Relaxed structures: Pu2Pd2In

In Pu2Pd2In, every Pd atom was replaced by Rh or Au. Each began in the structure of Pu2Pd2In, and the atoms and the lattice relaxed within its symmetry.

Pu2Pd2In (P4/mbm), spin-polarized, not the ground state, relaxed in PBEsol+D3(BJ):
{"group": "P4/mbm", "cell": {"a": 7.278, "c": 3.842}, "sites": [["In", "2a", 0, 0, 0], ["Pd", "4g", 0.1317, 0.6317, 0], ["Pu", "4h", 0.1715, 0.3285, 0.5]]}

Pu2Pd2In (P4/mbm), spin-polarized, not the ground state, relaxed in r2SCAN:
{"group": "P4/mbm", "cell": {"a": 7.679, "c": 3.896}, "sites": [["In", "2a", 0, 0, 0], ["Pd", "4g", 0.1274, 0.6274, 0], ["Pu", "4h", 0.1769, 0.3231, 0.5]]}

Pu2Rh2In (P4/mbm), spin-polarized, relaxed in PBEsol:
{"group": "P4/mbm", "cell": {"a": 7.415, "c": 3.667}, "sites": [["In", "2a", 0, 0, 0], ["Pu", "4h", 0.1646, 0.3354, 0.5], ["Rh", "4g", 0.1389, 0.6389, 0]]}

Pu2Rh2In (P4/mbm), spin-polarized, relaxed in PBEsol+D3(BJ):
{"group": "P4/mbm", "cell": {"a": 7.293, "c": 3.597}, "sites": [["In", "2a", 0, 0, 0], ["Pu", "4h", 0.1645, 0.3355, 0.5], ["Rh", "4g", 0.1389, 0.6389, 0]]}

Pu2Rh2In (P4/mbm), spin-polarized, relaxed in r2SCAN:
{"group": "P4/mbm", "cell": {"a": 7.518, "c": 3.778}, "sites": [["In", "2a", 0, 0, 0], ["Pu", "4h", 0.172, 0.328, 0.5], ["Rh", "4g", 0.1349, 0.6349, 0]]}

Pu2Au2In (P4/mbm), spin-polarized, not the ground state, relaxed in PBEsol+D3(BJ):
{"group": "P4/mbm", "cell": {"a": 7.55, "c": 3.888}, "sites": [["Au", "4g", 0.1301, 0.6301, 0], ["In", "2a", 0, 0, 0], ["Pu", "4h", 0.1716, 0.3284, 0.5]]}

Pu2Au2In (P4/mbm), spin-polarized, not the ground state, relaxed in r2SCAN:
{"group": "P4/mbm", "cell": {"a": 7.967, "c": 3.929}, "sites": [["Au", "4g", 0.1259, 0.6259, 0], ["In", "2a", 0, 0, 0], ["Pu", "4h", 0.1765, 0.3235, 0.5]]}
